Orthorhombic MgBe3S2Te2 from first principles

This crystal was built from CdHg3S2Te2 (Amm2; itself made from HgTe by substitution) by replacing Cd by Mg, then replacing Hg by Be.

We optimised the atoms and lattice with plane-wave r2SCAN in our DFT code, keeping the symmetry. For comparison we relaxed it with the hybrid HSE06 (VASP), PBEsol (our DFT code) and the machine-learned potential PET-OMAD-S.

Computing times, on virtual CPUs of a shared AMD EPYC server
Method | k-points | One run
r2SCAN (our DFT code) | 7×4×4 | 38 s on 1 CPU
r2SCAN (GPAW) | 7×4×4 | not given
PBEsol (our DFT code) | 7×4×4 | 24 s on 1 CPU
HSE06 (VASP) | 4×3×3 | not given
PET-OMAD-S | n/a | under 1 s on 1 CPU
One run is the wall time to compute the 8-atom cell from scratch, at fixed geometry with those k-points, plus any analysis of its bands, orbitals and charges, which differs between methods. Semilocal runs correct the energies, forces and stresses of HSE06 (VASP) for a coarse k-mesh, and a single run's time leaves them out.

Spin-orbit coupling is left out of the properties listed below, though the crystal holds Te. The formation energy's elemental references include the S8 molecule. The HSE06 k-mesh is coarse, which can put its gap about 0.1 eV off.

The crystal is orthorhombic (Amm2). Its primitive cell in extended XYZ format, in Å:
8
Lattice="3.823 0 0 0 3.9462 5.4234 0 -3.9462 5.4234" pbc="T T T"
S 0 -1.753 4.019
S 0 1.753 4.019
Mg 0 0 10.482
Te 1.912 0 6.885
Te 1.912 0 1.471
Be 0 0 5.295
Be 1.912 1.883 2.897
Be 1.912 -1.883 2.897

Mg has 2 S at 2.43 and 2 Te at 2.65 Å; Be has 2 S at 2.17 to 2.22 and 2 Te at 2.36 to 2.51 Å.

Property | r2SCAN | HSE06 | PBEsol | PET-OMAD-S
Band gap (eV) | 1.41 | 1.70 | 0.76 | n/a
Formation energy (eV/atom) | −0.821 | −0.788 | −0.683 | −0.686
Volume per atom (Å³) | 20.45 | 20.22 | 19.94 | 20.02
Bulk modulus (GPa) | n/a | n/a | 60 | 59
Harmonic-mean electron mass (m_e) | 0.371 | 0.360 | n/a | n/a
Harmonic-mean hole mass (m_e) | 0.45 | 0.43 | 0.42 | n/a
Shear modulus (GPa) | n/a | n/a | 31 | 32

In r2SCAN the gap is direct; the valence edge is mainly Te p.

At 0 K, r2SCAN finds no imaginary vibration at the zone centre.